Relaxed structures: SnSiGe2

In SnSiGe2, every Sn atom was replaced by Hf or Pb. Each began in the structure of SnSiGe2, and the atoms and the lattice relaxed within its symmetry.

PbSiGe2 (P-4m2), held on the lattice of SnSiGe2, relaxed in PBE (VASP):
{"group": "P-4m2", "cell": {"a": 4.161, "c": 5.926}, "sites": [["Ge", "2g", 0, 0.5, 0.7161], ["Pb", "1a", 0, 0, 0], ["Si", "1c", 0.5, 0.5, 0.5]]}
